Relaxed structures: Ga3AsSb2

Films of Ga3AsSb2 with (100) faces were cut to different thicknesses. Each has the bulk's composition, and bare surfaces. Indices refer to the conventional cell of the ordered crystal (I-4m2). On the cubic axes of the simpler crystal in which As and Sb aren't told apart, (100) is of the type {110}. The in-plane lattice was held at the bulk's, and all atoms relaxed.

The (100) surface of Ga3AsSb2 (I-4m2), 4.2 Å film, relaxed in PBEsol (Quantum ESPRESSO):
12
Lattice="4.2238 0 0 0 17.8209 0 0 0 15.1123" pbc="T T F"
Sb 0 1.611 5.89
Sb 0 7.81 6.096
As 0 13.552 6.72
Ga 2.112 2.748 6.929
Ga 2.112 8.74 7.328
Ga 0 5.636 7.533
Ga 2.112 14.547 7.579
Ga 0 17.651 7.784
Ga 0 11.658 8.183
As 2.112 4.641 8.392
Sb 2.112 16.721 9.016
Sb 2.112 10.521 9.222

The (100) surface of Ga3AsSb2 (I-4m2), 6.3 Å film, relaxed in PBEsol (Quantum ESPRESSO):
18
Lattice="4.2238 0 0 0 17.8209 0 0 0 17.2245" pbc="T T F"
Sb 0 1.556 6.192
Sb 0 7.267 6.186
As 0 13.325 6.361
Ga 2.112 8.627 6.898
Ga 2.112 14.528 6.915
Ga 2.112 2.887 6.953
Ga 0 0.377 8.612
As 2.112 4.69 8.612
Ga 0 6.104 8.612
Sb 2.112 10.64 8.612
Ga 0 12.265 8.612
Sb 2.112 16.57 8.612
Ga 2.112 2.887 10.272
Ga 2.112 8.627 10.326
Ga 2.112 14.528 10.31
As 0 13.325 10.864
Sb 0 1.556 11.033
Sb 0 7.267 11.039

The (100) surface of Ga3AsSb2 (I-4m2), 8.4 Å film, relaxed in PBEsol (Quantum ESPRESSO):
24
Lattice="4.2238 0 0 0 17.8209 0 0 0 19.3368" pbc="T T F"
Sb 0 1.753 6.165
Sb 0 7.153 6.261
As 0 13.26 6.25
Ga 2.112 14.418 6.881
Ga 2.112 8.478 7.038
Ga 2.112 2.927 7.165
Ga 0 0.253 8.364
Ga 0 12.098 8.427
Sb 2.112 16.493 8.491
Ga 0 6.009 8.675
Sb 2.112 10.531 8.663
As 2.112 4.642 8.884
As 0 13.552 10.453
Sb 0 1.62 10.674
Ga 2.112 14.919 10.662
Sb 0 7.583 10.845
Ga 2.112 3.188 10.91
Ga 2.112 9.164 10.973
Ga 0 11.837 12.172
Ga 0 17.389 12.299
Ga 0 5.507 12.455
As 2.112 4.35 13.087
Sb 2.112 16.063 13.075
Sb 2.112 10.664 13.172
